Relaxed structures: RhGe

Films of RhGe with (001) faces were cut to different thicknesses. Each has the bulk's composition, and bare surfaces. The in-plane lattice was held at the bulk's, and all atoms relaxed.

The (001) surface of RhGe (P213), 4.9 Å film, relaxed in PBEsol (GPAW):
8
Lattice="4.863 0 0 0 4.863 0 0 0 16.6197" pbc="T T F"
Ge 3.288 1.74 6.8
Rh 4.036 4.131 6.905
Ge 1.594 4.061 7.369
Rh 0.808 1.606 7.531
Rh 3.24 0.825 9.089
Ge 4.026 3.234 9.251
Rh 1.604 3.164 9.715
Ge 0.856 0.692 9.82
